Relaxed structures: Hf3N4

In Hf3N4, every Hf atom was replaced by Ge, Zr or Sn. Each began in the structure of Hf3N4, and the atoms and the lattice relaxed within its symmetry.

Sn3N4 (Fd-3m), relaxed in PBEsol (ABINIT):
{"group": "Fd-3m", "origin": 2, "cell": {"a": 9.064}, "sites": [["N", "32e", 0.009, 0.009, 0.741], ["Sn", "8a", 0.125, 0.125, 0.125], ["Sn", "16d", 0, 0, 0.5]]}
